Relaxed structures from a DFT study of Na on Al's site in Y3Al5O12 (Ia-3d)

They can include metastable forms and reference structures, such as a clean host or a free molecule. Learned potentials proposed many of the starting structures, and made any amorphous part.

A periodic cell (Al19NaO48Y12, charge -2), relaxed in r2SCAN:
80
Lattice="6.0052 6.0052 -6.0052 6.0052 6.0052 6.0052 6.0052 -6.0052 -6.0052" pbc="T T T"
O 11.629 0.784 -9.997
Al 10.503 0.024 -8.937
O 13.248 2.433 -8.632
O 9.329 1.212 -8.353
Al 12.015 3.005 -7.524
O 8.443 3.384 -7.204
O 7.785 -0.407 -6.609
O 6.792 -3.993 -6.393
O 11.412 1.777 -6.411
O 12.605 4.213 -6.375
Al 9.012 -1.519 -6.002
Al 6.008 -0.003 -6.007
Y 8.996 1.486 -6
Al 9.08 4.497 -5.983
Y 15.054 4.527 -6.019
O 6.664 1.75 -5.636
O 10.221 -0.37 -5.415
O 13.763 6.377 -5.351
O 8.018 5.618 -5.221
O 8.442 -2.626 -4.769
O 14.418 2.639 -4.786
O 9.665 3.321 -4.795
Y 6.022 -3.045 -4.53
Al 5.983 2.929 -4.498
Y 12.02 2.986 -4.516
O 12.385 0.655 -4.254
O 6.375 -0.591 -4.214
O 11.607 5.404 -4.23
O 8.648 1.219 -3.604
O 15.4 4.805 -3.57
O 9.387 7.241 -3.574
O 7.205 3.57 -3.389
O 13.233 8.408 -3.366
O 4.795 2.346 -3.323
Al 3.005 -3.004 -3.004
Y 4.514 -0.007 -2.988
Al 7.527 -0.004 -3.006
Y 10.533 -0.017 -2.962
Al 3.005 3.001 -3.003
Al 9.009 3.002 -3.005
Y 7.49 6.02 -3.044
Al 10.494 6.008 -3.002
Y 13.504 6.009 -3.021
O 13.225 3.657 -2.684
O 4.787 -2.405 -2.642
O 10.813 2.434 -2.623
O 8.632 -1.239 -2.432
O 2.621 1.198 -2.436
O 9.373 4.783 -2.408
O 6.411 0.599 -1.78
O 5.636 5.349 -1.752
O 11.644 6.596 -1.793
Y 6.005 3.018 -1.493
Al 12.035 3.072 -1.512
Y 11.997 9.049 -1.483
O 8.354 2.683 -1.215
O 3.604 3.362 -1.22
O 9.578 8.631 -1.236
O 9.997 0.383 -0.786
O 4.256 -0.372 -0.658
O 7.798 6.373 -0.594
O 11.354 4.253 -0.375
Al 6.007 0 -0.002
Y 2.96 1.476 0.018
Al 8.937 1.509 -0.027
Y 9.022 4.515 -0.01
Al 6.007 6.005 0
Al 9.008 7.521 -0.004
O 5.414 1.792 0.365
O 6.606 4.227 0.403
O 11.226 9.994 0.383
O 10.237 6.409 0.6
O 9.577 2.618 1.196
Al 6.004 2.999 1.517
O 8.691 4.79 2.346
O 4.771 3.571 2.625
Al 7.517 5.979 2.931
Al 3.006 3.001 3.002
O 6.392 5.218 3.991
Na 6.004 6.005 6.004

A periodic cell (Al19NaO48Y12), relaxed in r2SCAN:
80
Lattice="6.0052 6.0052 -6.0052 6.0052 6.0052 6.0052 6.0052 -6.0052 -6.0052" pbc="T T T"
O 11.197 0.725 -10.401
Al 10.384 -0.013 -8.953
O 13.175 2.364 -8.72
O 9.3 1.232 -8.386
Al 12.011 3.002 -7.541
O 8.411 3.422 -7.194
O 7.773 -0.403 -6.637
O 11.4 1.781 -6.441
O 12.624 4.194 -6.387
O 6.808 -3.976 -6.32
Al 12.043 0.034 -6.107
Al 8.994 -1.513 -6.035
Y 8.971 1.507 -6.043
Al 9.12 4.486 -5.965
Y 15.081 4.465 -5.913
O 6.664 1.741 -5.653
O 10.244 -0.368 -5.516
O 13.767 6.343 -5.395
O 8.065 5.607 -5.181
O 14.423 2.626 -4.794
O 9.688 3.293 -4.783
O 8.444 -2.548 -4.73
Y 6.024 -2.889 -4.553
Al 6 2.908 -4.501
Y 12.012 2.977 -4.523
O 12.412 0.656 -4.346
O 6.387 -0.596 -4.206
O 11.607 5.393 -4.238
O 8.667 1.172 -3.648
O 9.382 7.235 -3.567
O 15.326 4.758 -3.549
O 7.238 3.515 -3.363
O 13.23 8.43 -3.398
Y 10.543 -0.116 -3.269
O 4.784 2.35 -3.335
Y 7.568 5.928 -3.064
Al 2.981 -2.918 -2.968
Y 4.485 0.011 -2.984
Al 7.534 -0.002 -2.977
Al 9.045 2.922 -2.988
Al 10.499 6 -3.011
Y 13.445 5.995 -2.994
Al 9.005 8.994 -2.995
O 13.195 3.628 -2.682
O 4.785 -2.365 -2.623
O 10.816 2.293 -2.579
O 2.585 1.215 -2.4
O 9.379 4.752 -2.42
O 8.714 -1.147 -2.298
O 5.666 5.452 -1.914
O 6.397 0.613 -1.788
O 11.622 6.618 -1.801
Y 6 2.96 -1.515
Al 12.033 3.019 -1.503
Y 11.968 9.034 -1.508
O 8.463 2.558 -1.169
O 3.62 3.361 -1.215
O 9.556 8.645 -1.246
O 7.817 6.38 -0.667
O 4.263 -0.366 -0.647
O 11.359 4.263 -0.415
Na 0.236 -0.084 -0.15
Al 6.01 -0.019 -0.02
Y 9.034 4.549 -0.028
Al 12.006 6.019 -0.017
Al 9.011 7.515 -0.023
Y 3.003 1.494 0.051
Al 8.89 1.609 0.246
O 6.595 4.233 0.314
O 10.316 0.5 0.422
O 5.428 1.781 0.359
O 11.27 9.997 0.376
O 10.235 6.407 0.592
O 9.566 2.81 1.283
Al 6.009 3.015 1.476
O 8.655 4.847 2.367
O 4.751 3.559 2.571
Al 7.488 6.024 2.916
Al 8.982 8.978 3.025
O 6.279 5.246 3.89

A periodic cell (Al19NaO48Y12, charge +2), relaxed in r2SCAN:
80
Lattice="6.0052 6.0052 -6.0052 6.0052 6.0052 6.0052 6.0052 -6.0052 -6.0052" pbc="T T T"
O 11.592 0.864 -9.888
Al 14.998 3.014 -8.97
Al 10.452 0.041 -8.892
O 13.256 2.49 -8.614
O 9.243 1.224 -8.359
Al 12.002 2.986 -7.498
O 8.302 3.408 -7.268
O 7.756 -0.414 -6.629
O 6.743 -4.053 -6.397
O 11.381 1.756 -6.409
O 12.596 4.183 -6.356
Y 8.942 1.504 -6.058
Al 8.965 -1.53 -6.037
Al 6.023 -0.02 -5.969
Al 9.025 4.482 -6.013
Al 11.98 5.945 -6.025
Y 14.969 4.403 -5.945
O 6.645 1.735 -5.626
Na 5.97 5.877 -5.646
O 10.176 -0.369 -5.451
O 13.822 6.239 -5.392
O 8.019 5.647 -5.207
O 8.441 -2.616 -4.757
O 14.39 2.601 -4.787
O 9.604 3.306 -4.825
Al 5.965 2.921 -4.495
Y 11.943 2.999 -4.533
Y 5.958 -2.998 -4.446
O 12.35 0.614 -4.274
O 6.391 -0.626 -4.18
O 11.6 5.383 -4.232
O 8.592 1.213 -3.603
O 15.404 4.782 -3.571
O 9.41 7.273 -3.57
O 7.181 3.586 -3.384
Y 10.411 0.009 -3.28
O 4.773 2.341 -3.341
Al 3.028 -2.964 -2.987
Y 4.53 0 -2.981
Al 3.003 2.981 -2.993
Al 8.94 3.002 -3.005
Y 13.486 5.887 -2.984
Al 10.482 6 -3.016
Y 7.484 6.064 -2.974
Al 7.498 -0.006 -2.937
O 13.186 3.6 -2.689
O 4.766 -2.391 -2.586
O 10.698 2.422 -2.598
O 2.628 1.216 -2.417
O 9.354 4.776 -2.397
O 8.724 -1.138 -2.3
O 6.363 0.583 -1.751
O 5.605 5.355 -1.752
O 11.646 6.61 -1.811
O 11.884 0.518 -1.61
Y 5.955 3.037 -1.519
Al 11.965 3.068 -1.548
Y 11.913 8.878 -1.445
O 3.577 3.346 -1.217
O 9.572 8.6 -1.242
O 8.242 2.636 -1.055
O 4.228 -0.401 -0.651
O 7.8 6.363 -0.611
O 11.401 4.237 -0.369
Y 9.08 4.535 -0.062
Al 6.009 6.006 -0.048
Al 9.008 7.494 -0.006
Y 3.059 1.465 0.051
O 11.181 9.951 0.322
O 5.417 1.777 0.362
O 6.55 4.258 0.383
Al 8.279 1.874 0.552
O 10.25 6.393 0.589
O 9.661 2.67 1.24
Al 5.911 3.056 1.466
O 7.332 2.333 2.247
O 8.659 4.799 2.337
O 4.827 3.662 2.691
Al 7.592 6.079 2.811
O 6.603 5.343 4.183

A periodic cell (Al19NaO48Y12, charge -1, atomic moments summing to 0.9 μB), relaxed in r2SCAN:
80
Lattice="6.0052 6.0052 -6.0052 6.0052 6.0052 6.0052 6.0052 -6.0052 -6.0052" pbc="T T T"
O 11.63 0.786 -9.996
Al 9.012 3.002 -9.007
Al 10.497 0.023 -8.929
O 13.25 2.429 -8.623
O 9.33 1.215 -8.351
Al 12.013 3.002 -7.512
O 8.434 3.386 -7.203
O 7.784 -0.4 -6.603
O 6.804 -3.978 -6.378
O 11.411 1.775 -6.401
O 12.609 4.213 -6.369
Al 9.015 -1.512 -6.006
Al 6.009 0 -6.004
Y 9.002 1.491 -6.001
Al 9.085 4.49 -5.983
Y 15.022 4.525 -6.02
Al 12.013 6.005 -6.003
O 6.656 1.755 -5.628
O 10.224 -0.368 -5.409
O 13.763 6.38 -5.35
O 8.022 5.628 -5.226
O 8.443 -2.623 -4.769
O 14.418 2.638 -4.782
O 9.664 3.323 -4.788
Y 6.009 -3.022 -4.509
Al 5.985 2.928 -4.485
Y 12.018 2.989 -4.509
O 6.375 -0.597 -4.213
O 12.387 0.649 -4.247
O 11.611 5.403 -4.225
O 8.645 1.22 -3.601
O 15.404 4.808 -3.582
O 9.388 7.24 -3.565
O 7.207 3.581 -3.386
O 13.236 8.409 -3.372
O 4.793 2.347 -3.321
Y 4.513 -0.006 -2.986
Al 7.522 -0.003 -3.004
Y 10.525 -0.009 -2.975
Al 3.007 3.003 -3.001
Al 9.012 3.001 -3
Y 7.5 6.01 -3.027
Al 10.501 6.007 -2.996
Y 13.504 6.01 -3.014
Al 9.012 9.006 -3.002
O 13.232 3.659 -2.681
O 4.789 -2.406 -2.633
O 10.816 2.422 -2.614
O 8.634 -1.237 -2.436
O 2.62 1.2 -2.42
O 9.378 4.783 -2.4
O 6.409 0.6 -1.777
O 5.637 5.356 -1.754
O 11.647 6.603 -1.787
Y 6.005 3.015 -1.49
Al 12.038 3.078 -1.518
Y 12.022 9.03 -1.5
O 8.358 2.679 -1.214
O 3.605 3.368 -1.22
O 9.578 8.627 -1.232
O 10 0.375 -0.777
O 4.258 -0.376 -0.65
O 7.799 6.371 -0.592
O 11.365 4.25 -0.374
Na 0.004 0.001 0
Y 2.996 1.482 0.016
Al 8.937 1.512 -0.019
Y 9.02 4.513 -0.001
Al 6.01 6.004 0.003
Al 9.007 7.515 0.006
O 5.411 1.791 0.368
O 6.611 4.227 0.401
O 11.217 9.983 0.373
O 10.239 6.405 0.603
O 9.59 2.616 1.2
Al 6.007 3 1.512
O 8.694 4.787 2.348
O 4.772 3.574 2.623
Al 7.529 5.982 2.928
O 6.394 5.222 3.994

A periodic cell (Al19NaO48Y12, charge +1, atomic moments summing to 0.9 μB), relaxed in r2SCAN:
80
Lattice="6.0052 6.0052 -6.0052 6.0052 6.0052 6.0052 6.0052 -6.0052 -6.0052" pbc="T T T"
O 11.201 0.724 -10.411
Al 10.384 -0.01 -8.959
Al 14.984 2.984 -8.967
O 13.167 2.383 -8.731
O 9.297 1.237 -8.39
Al 12.011 3.011 -7.532
O 8.395 3.424 -7.187
O 7.768 -0.408 -6.636
O 11.397 1.787 -6.443
O 12.641 4.195 -6.383
O 6.852 -3.933 -6.293
Al 9.008 -1.508 -6.067
Al 12.041 0.041 -6.114
Y 8.974 1.508 -6.043
Al 9.122 4.484 -5.959
Al 12.023 5.982 -6.025
Y 15.073 4.471 -5.911
O 6.66 1.736 -5.646
O 10.242 -0.365 -5.525
O 13.771 6.347 -5.391
O 8.07 5.619 -5.186
O 14.423 2.623 -4.79
O 9.69 3.29 -4.777
O 8.499 -2.557 -4.739
Y 5.936 -2.892 -4.515
Al 6.006 2.908 -4.494
Y 12.013 2.982 -4.527
O 12.403 0.655 -4.347
O 6.387 -0.621 -4.204
O 11.611 5.394 -4.235
O 8.652 1.177 -3.647
O 15.33 4.758 -3.556
O 9.389 7.244 -3.552
O 7.238 3.522 -3.364
O 13.213 8.432 -3.393
Y 10.515 -0.079 -3.283
O 4.782 2.345 -3.341
Y 7.568 5.926 -3.068
Al 2.967 -2.92 -2.958
Y 4.484 0.015 -2.982
Al 7.527 -0.007 -2.977
Al 9.044 2.927 -2.984
Al 10.502 5.998 -3.007
Y 13.45 5.987 -2.998
O 13.2 3.628 -2.679
O 4.769 -2.363 -2.605
O 10.826 2.284 -2.563
O 2.566 1.206 -2.39
O 9.383 4.751 -2.416
O 8.711 -1.157 -2.311
O 5.666 5.46 -1.916
O 6.394 0.612 -1.789
O 11.625 6.612 -1.792
Y 6.005 2.962 -1.522
Al 12.036 3.039 -1.505
Y 11.967 8.996 -1.493
O 8.463 2.561 -1.17
O 3.628 3.346 -1.224
O 9.565 8.647 -1.235
O 7.815 6.389 -0.673
O 4.271 -0.376 -0.645
O 11.357 4.253 -0.403
Na 0.256 -0.074 -0.174
Y 9.014 4.551 -0.032
Al 12.006 6.009 -0.009
Al 9.014 7.511 -0.015
Y 3.066 1.477 0.067
Al 8.894 1.607 0.237
O 6.598 4.238 0.307
O 10.336 0.51 0.4
O 5.434 1.78 0.358
O 11.281 9.998 0.369
O 10.236 6.396 0.596
O 9.56 2.805 1.291
Al 6.019 3.019 1.46
O 8.65 4.842 2.367
O 4.73 3.579 2.533
Al 7.481 6.017 2.901
Al 8.985 8.976 3.021
O 6.258 5.216 3.868

A periodic cell (Al19NaO48Y12, charge -2), relaxed in r2SCAN:
80
Lattice="6.0052 6.0052 -6.0052 6.0052 6.0052 6.0052 6.0052 -6.0052 -6.0052" pbc="T T T"
O 11.632 0.579 -10.233
Al 10.512 -0.003 -9.002
O 13.168 2.423 -8.642
O 9.393 1.228 -8.42
Al 11.975 2.994 -7.513
O 8.418 3.358 -7.214
O 7.854 -0.368 -6.573
O 12.672 4.194 -6.464
O 6.599 -4.22 -6.359
O 11.375 1.81 -6.353
Al 9.049 -1.494 -6.004
Al 6.055 0.033 -6
Al 12.013 0.014 -5.993
Y 9.001 1.5 -5.988
Al 9.008 4.495 -5.994
Y 15.009 4.495 -6.011
Al 6.008 5.986 -6.005
Al 12.059 5.965 -5.999
O 6.666 1.803 -5.534
O 10.249 -0.361 -5.378
O 7.766 5.596 -5.432
O 13.859 6.364 -5.422
O 8.351 -2.541 -4.803
O 14.423 2.641 -4.785
O 9.585 3.381 -4.756
Y 6.014 -2.993 -4.508
Al 5.968 3.003 -4.487
Y 12.017 3.061 -4.492
O 11.901 5.236 -4.327
O 6.364 -0.597 -4.204
O 12.381 0.596 -4.204
O 9.116 7.333 -3.764
O 8.652 1.202 -3.59
O 15.397 4.771 -3.578
O 4.768 2.378 -3.355
O 7.162 3.573 -3.36
O 13.257 8.438 -3.408
Al 8.963 -3.005 -3.034
Y 4.494 -0.003 -2.998
Al 7.508 -0.003 -2.996
Y 10.522 -0.002 -2.996
Al 3.003 2.994 -2.981
Al 8.96 2.998 -2.96
Y 7.553 6 -2.997
Na 10.506 5.998 -2.988
Y 13.468 6.003 -2.997
O 4.769 -2.386 -2.639
O 10.787 2.411 -2.611
O 13.256 3.568 -2.59
O 8.652 -1.209 -2.402
O 2.636 1.206 -2.399
O 9.111 4.668 -2.226
O 6.363 0.588 -1.789
O 5.626 5.42 -1.766
O 11.906 6.772 -1.666
Y 6.014 2.988 -1.489
Al 12.014 3.004 -1.491
Y 12.019 8.944 -1.501
O 8.348 2.533 -1.188
O 3.642 3.352 -1.186
O 9.585 8.622 -1.24
O 4.228 -0.389 -0.585
O 10.248 0.354 -0.615
O 7.765 6.411 -0.562
O 11.434 4.245 -0.38
Y 9.004 4.506 -0.054
Al 9.048 1.486 0.01
Al 9.008 7.51 0
Y 3.002 1.496 0.067
O 5.43 1.754 0.388
O 6.599 4.215 0.365
O 11.377 10.194 0.357
O 10.233 6.388 0.594
O 9.647 2.647 1.195
Al 6.007 2.994 1.5
O 8.64 4.794 2.41
O 4.784 3.591 2.624
Al 9.009 3.005 2.991
Al 7.509 6.003 3.008
O 6.378 5.404 4.216

A periodic cell (Al19NaO48Y12), relaxed in r2SCAN:
80
Lattice="6.0052 6.0052 -6.0052 6.0052 6.0052 6.0052 6.0052 -6.0052 -6.0052" pbc="T T T"
Al 12 0.013 -11.991
O 11.637 0.628 -10.208
Al 10.503 0.033 -8.996
O 13.311 2.385 -8.668
O 9.354 1.239 -8.383
Al 12.046 2.984 -7.527
O 8.453 3.425 -7.146
O 7.848 -0.405 -6.51
O 6.622 -4.189 -6.387
O 11.401 1.792 -6.394
O 12.612 4.221 -6.39
Al 6.08 0.049 -5.985
Al 12.004 0.021 -5.989
Y 8.983 1.526 -5.983
Y 15.016 4.517 -5.955
Al 9.062 -1.517 -5.943
Al 9.104 4.597 -5.861
O 6.655 1.806 -5.518
O 7.76 5.692 -5.395
O 13.742 6.339 -5.371
O 10.252 -0.359 -5.343
O 14.415 2.657 -4.797
O 8.524 -2.742 -4.734
O 9.642 3.342 -4.725
Y 5.995 -3.007 -4.538
Al 5.945 3.018 -4.498
Y 11.973 2.97 -4.527
O 11.403 5.559 -4.434
O 9.953 5.984 -4.386
O 6.393 -0.638 -4.216
O 12.365 0.656 -4.188
O 8.652 1.23 -3.599
O 15.375 4.832 -3.606
O 4.738 2.418 -3.369
O 7.155 3.59 -3.398
O 13.256 8.484 -3.403
Y 4.489 0.041 -3.075
Al 3.025 -2.952 -2.955
Al 7.491 0.059 -3.029
Y 10.521 0.071 -2.952
Al 14.99 3.062 -3.015
Y 7.545 5.931 -2.98
Y 13.488 6.129 -3.012
Al 8.977 -2.778 -2.921
Al 8.913 2.971 -2.929
O 4.839 -2.436 -2.666
O 13.152 3.706 -2.7
O 10.77 2.438 -2.59
O 8.619 -1.118 -2.355
O 2.588 1.281 -2.415
Na 10.758 5.353 -2.442
O 8.944 4.615 -2.114
O 6.348 0.647 -1.851
O 5.646 5.423 -1.794
O 11.957 6.821 -1.667
Al 12.03 3.02 -1.504
Y 5.993 3.057 -1.515
Y 12.068 9.004 -1.475
O 9.569 8.633 -1.259
O 8.281 2.487 -1.158
O 3.575 3.409 -1.228
O 4.219 -0.375 -0.822
O 10.213 0.378 -0.558
O 7.748 6.431 -0.55
O 11.417 4.266 -0.416
Al 5.983 0.047 -0.142
Y 3.036 1.473 -0.125
Y 8.921 4.482 0.042
Al 9.007 7.513 -0.005
Al 8.978 1.476 0.061
O 5.39 1.841 0.305
O 6.577 4.25 0.394
O 11.37 10.227 0.363
O 10.235 6.383 0.566
O 9.618 2.636 1.23
Al 5.977 3.008 1.502
O 8.643 4.826 2.439
O 4.761 3.566 2.666
Al 7.497 6.029 3.024
O 6.36 5.444 4.229

A periodic cell (Al19NaO48Y12, charge +2), relaxed in r2SCAN:
80
Lattice="6.0052 6.0052 -6.0052 6.0052 6.0052 6.0052 6.0052 -6.0052 -6.0052" pbc="T T T"
O 11.652 0.618 -10.218
Al 10.511 0.015 -9.016
O 13.299 2.401 -8.645
O 9.37 1.22 -8.399
Al 12.024 3.005 -7.511
O 8.414 3.372 -7.202
O 7.86 -0.422 -6.486
O 6.616 -4.197 -6.389
O 11.405 1.769 -6.407
O 12.534 4.242 -6.315
Al 5.994 -5.991 -5.992
Y 9.013 1.484 -6.017
Al 9.023 4.516 -5.992
Y 14.998 4.512 -5.965
Al 9.074 -1.542 -5.936
Al 6.108 0.011 -5.928
O 6.677 1.785 -5.498
O 10.268 -0.382 -5.359
O 7.804 5.666 -5.377
O 13.709 6.354 -5.371
O 14.404 2.643 -4.813
O 9.659 3.407 -4.76
O 8.529 -2.766 -4.729
Y 5.999 -3.018 -4.523
Y 12.015 2.863 -4.517
Al 5.928 3.018 -4.509
O 11.302 5.774 -4.297
O 6.387 -0.654 -4.198
O 12.377 0.618 -4.207
O 10.078 6.395 -4.085
O 8.655 1.211 -3.647
O 15.371 4.825 -3.627
O 4.731 2.411 -3.383
O 7.166 3.571 -3.422
O 13.246 8.457 -3.428
Y 4.483 0.03 -3.061
Al 3.017 -2.982 -2.988
Y 10.52 0.047 -2.964
Al 7.495 0.053 -3.029
Al 8.935 2.939 -3.026
Al 14.986 3.054 -3.03
Y 7.489 5.957 -2.977
Y 13.533 6.119 -2.982
Al 8.974 -2.779 -2.918
O 4.816 -2.423 -2.655
O 13.137 3.721 -2.712
O 10.773 2.409 -2.618
O 2.588 1.27 -2.431
O 8.614 -1.12 -2.339
O 8.963 4.564 -2.184
Na 10.736 5.455 -2.24
O 6.35 0.653 -1.852
O 5.647 5.401 -1.809
O 12.031 6.853 -1.588
Al 12.018 3.013 -1.512
Y 5.974 3.06 -1.535
Y 12.067 9.033 -1.506
O 9.593 8.616 -1.274
O 8.303 2.506 -1.215
O 3.565 3.403 -1.246
O 4.194 -0.364 -0.717
O 10.203 0.369 -0.56
O 7.773 6.404 -0.588
O 11.417 4.262 -0.412
Al 5.968 0.069 -0.152
Y 2.982 1.484 -0.163
Al 8.973 1.472 0.048
Al 6.008 6.004 -0.002
Al 9.013 7.508 -0.017
Y 8.922 4.493 0.089
O 5.377 1.852 0.283
O 11.378 10.224 0.346
O 6.603 4.24 0.368
O 10.243 6.372 0.559
O 9.614 2.628 1.214
Al 5.981 3.016 1.482
O 8.645 4.81 2.427
O 4.77 3.586 2.656
Al 7.501 6.016 3.012
O 6.374 5.436 4.233

A periodic cell (Al19NaO48Y12, charge +4), relaxed in r2SCAN:
80
Lattice="6.0052 6.0052 -6.0052 6.0052 6.0052 6.0052 6.0052 -6.0052 -6.0052" pbc="T T T"
O 11.619 0.618 -10.213
Al 10.477 -0.003 -9.016
Al 8.993 2.976 -8.989
O 13.279 2.382 -8.674
O 9.329 1.183 -8.387
Al 12.023 2.997 -7.527
O 8.379 3.398 -7.219
O 7.783 -0.502 -6.511
O 6.577 -4.16 -6.396
O 11.454 1.732 -6.442
O 12.568 4.238 -6.368
Y 9.093 1.449 -6.091
Al 9.062 -1.575 -5.957
Al 9.012 4.509 -5.969
Y 14.971 4.535 -5.998
Al 6.081 -0.224 -5.79
O 6.708 1.722 -5.566
O 10.248 -0.396 -5.399
O 7.782 5.684 -5.374
O 13.71 6.387 -5.394
O 9.642 3.274 -4.872
O 14.403 2.647 -4.825
O 8.523 -2.787 -4.74
Y 5.968 -3.084 -4.505
Y 12.018 2.924 -4.55
Al 5.934 3.089 -4.502
O 12.398 0.606 -4.283
O 6.378 -0.724 -4.111
O 11.481 5.411 -4.103
O 10.053 5.656 -3.929
O 8.582 1.205 -3.674
O 15.335 4.827 -3.646
O 4.768 2.419 -3.407
O 7.228 3.605 -3.428
O 13.153 8.345 -3.362
Al 9.003 2.931 -3.119
Y 4.475 -0.037 -2.966
Al 7.485 0.041 -2.967
Y 10.493 0.089 -3.036
Al 14.999 3.034 -3.039
Y 7.414 5.973 -3.012
Y 13.53 5.99 -2.955
Al 8.942 -2.763 -2.937
O 9.508 4.864 -2.8
O 10.782 2.381 -2.686
O 13.189 3.647 -2.689
O 4.777 -2.451 -2.646
O 2.633 1.248 -2.456
O 8.629 -1.12 -2.327
Na 10.483 6.588 -1.984
O 6.348 0.669 -1.795
O 5.636 5.363 -1.837
Al 11.972 3.034 -1.551
Y 12.136 9.385 -1.596
Y 5.982 2.996 -1.51
O 8.46 2.741 -1.27
O 3.6 3.382 -1.26
O 9.581 8.545 -1.317
O 12.173 7.286 -0.913
O 4.197 -0.377 -0.654
O 7.85 6.298 -0.684
O 10.182 0.396 -0.592
O 11.333 4.266 -0.44
Y 2.933 1.485 -0.202
Al 5.963 0.033 -0.075
Al 11.967 0.086 -0.002
Al 8.951 1.522 -0.027
Al 6.006 5.964 -0.027
Al 8.983 7.495 0.014
Y 8.926 4.476 0.164
O 11.389 10.258 0.335
O 5.282 1.753 0.387
O 6.583 4.177 0.374
O 10.241 6.353 0.598
O 9.564 2.598 1.24
Al 5.944 2.954 1.49
O 8.593 4.772 2.426
O 4.759 3.618 2.647
Al 7.503 6.06 2.956
O 6.363 5.566 4.203

A periodic cell (Al19NaO48Y12, charge -1, atomic moments summing to 0.9 μB), relaxed in r2SCAN:
80
Lattice="6.0052 6.0052 -6.0052 6.0052 6.0052 6.0052 6.0052 -6.0052 -6.0052" pbc="T T T"
O 11.636 0.592 -10.232
Al 10.513 0.001 -9.008
O 13.179 2.441 -8.636
O 9.389 1.227 -8.42
Al 11.967 3 -7.511
O 8.41 3.361 -7.219
O 7.838 -0.369 -6.575
O 6.604 -4.214 -6.365
O 11.38 1.805 -6.359
O 12.659 4.208 -6.449
Al 9.047 -1.494 -6.01
Al 6.045 0.01 -5.979
Al 12.012 0.008 -6
Y 9.008 1.506 -5.997
Al 9.005 4.497 -5.999
Y 15.017 4.5 -6.008
Al 6.009 5.996 -6.008
O 6.653 1.795 -5.565
O 10.244 -0.36 -5.389
O 7.769 5.604 -5.428
O 13.848 6.371 -5.432
O 8.355 -2.547 -4.799
O 14.418 2.641 -4.795
O 9.597 3.384 -4.763
Y 6.004 -2.999 -4.512
Al 5.961 3.002 -4.501
Y 12.022 3.014 -4.49
O 11.899 5.244 -4.346
O 6.364 -0.604 -4.201
O 12.379 0.598 -4.211
O 9.108 7.358 -3.761
O 8.647 1.207 -3.608
O 15.4 4.776 -3.593
O 4.766 2.382 -3.365
O 7.165 3.569 -3.376
O 13.249 8.431 -3.402
Al 8.966 -2.973 -3.016
Y 4.487 -0.001 -3.003
Al 7.506 0.004 -3.001
Y 10.52 0.006 -3
Al 3 2.996 -2.994
Al 8.963 2.992 -2.98
Y 7.533 5.991 -2.997
Na 10.508 6.025 -3.008
Y 13.507 5.998 -3.014
O 4.767 -2.387 -2.642
O 10.787 2.409 -2.621
O 13.251 3.58 -2.601
O 8.648 -1.199 -2.395
O 2.631 1.209 -2.402
O 9.124 4.673 -2.252
O 6.361 0.603 -1.8
O 5.627 5.415 -1.776
O 11.912 6.763 -1.663
Y 6.01 2.993 -1.497
Al 12.013 3.007 -1.497
Y 12.022 9.005 -1.509
O 8.354 2.547 -1.203
O 3.633 3.357 -1.197
O 9.598 8.622 -1.243
O 4.224 -0.382 -0.59
O 10.248 0.36 -0.615
O 7.765 6.406 -0.576
O 11.423 4.245 -0.387
Al 6.047 -0.013 -0.022
Y 2.987 1.495 0.018
Al 9.046 1.493 0.002
Y 8.998 4.507 -0.045
Al 9.007 7.508 -0.007
O 5.411 1.758 0.393
O 6.6 4.214 0.359
O 11.379 10.206 0.355
O 10.231 6.384 0.589
O 9.639 2.647 1.195
Al 6.007 3 1.497
O 8.636 4.796 2.4
O 4.782 3.597 2.623
Al 9.005 3.009 2.987
Al 7.506 6.005 3.002
O 6.375 5.407 4.212

A periodic cell (Al19NaO48Y12, charge +1, atomic moments summing to 0.8 μB), relaxed in r2SCAN:
80
Lattice="6.0052 6.0052 -6.0052 6.0052 6.0052 6.0052 6.0052 -6.0052 -6.0052" pbc="T T T"
O 11.65 0.615 -10.211
Al 10.507 0.022 -9.009
O 13.295 2.412 -8.642
O 9.372 1.233 -8.391
Al 12.018 3.008 -7.509
O 8.411 3.375 -7.197
O 7.856 -0.404 -6.513
O 6.637 -4.221 -6.374
O 11.394 1.777 -6.401
O 12.543 4.24 -6.325
Al 6.083 0.042 -5.981
Al 11.995 0.002 -5.995
Y 8.994 1.508 -5.972
Al 9.026 4.52 -5.992
Y 15.007 4.514 -5.951
Al 6.004 5.998 -5.975
Al 9.058 -1.528 -5.941
O 6.658 1.797 -5.522
O 7.831 5.68 -5.354
O 13.718 6.345 -5.377
O 10.247 -0.372 -5.343
O 14.401 2.641 -4.806
O 8.516 -2.76 -4.733
O 9.656 3.431 -4.744
Y 5.988 -3.014 -4.513
Y 12.011 2.864 -4.531
Al 5.946 3.009 -4.505
O 11.364 5.747 -4.369
O 6.395 -0.641 -4.225
O 12.359 0.627 -4.189
O 10.194 6.39 -4.101
O 8.662 1.244 -3.618
O 15.373 4.827 -3.62
O 4.729 2.414 -3.38
O 7.148 3.593 -3.402
O 13.238 8.463 -3.42
Y 4.489 0.032 -3.093
Al 3.012 -2.972 -2.989
Al 7.491 0.072 -3.048
Al 8.906 2.992 -2.957
Al 14.99 3.059 -3.03
Y 13.532 6.142 -2.975
Al 8.963 -2.763 -2.916
Y 10.513 0.059 -2.936
Y 7.507 5.961 -2.94
O 4.814 -2.412 -2.651
O 13.135 3.711 -2.705
O 10.781 2.441 -2.603
O 2.581 1.271 -2.432
Na 10.884 5.154 -2.385
O 8.607 -1.106 -2.349
O 8.973 4.652 -2.176
O 6.336 0.647 -1.873
O 5.631 5.41 -1.792
O 11.943 6.779 -1.67
Al 12.046 2.978 -1.492
Y 5.987 3.063 -1.528
Y 12.032 8.959 -1.493
O 9.568 8.636 -1.261
O 8.296 2.506 -1.179
O 3.554 3.409 -1.243
O 4.194 -0.357 -0.725
O 10.208 0.374 -0.554
O 7.745 6.421 -0.558
O 11.431 4.226 -0.4
Al 5.989 0.072 -0.184
Y 3.001 1.487 -0.167
Al 8.966 1.48 0.048
Y 8.92 4.476 0.02
Al 9.009 7.503 -0.018
O 5.389 1.857 0.272
O 6.586 4.251 0.38
O 11.378 10.221 0.356
O 10.233 6.371 0.565
O 9.614 2.628 1.226
Al 5.974 3.019 1.485
O 8.64 4.814 2.427
O 4.752 3.571 2.654
Al 7.494 6.006 3.017
O 6.374 5.433 4.244
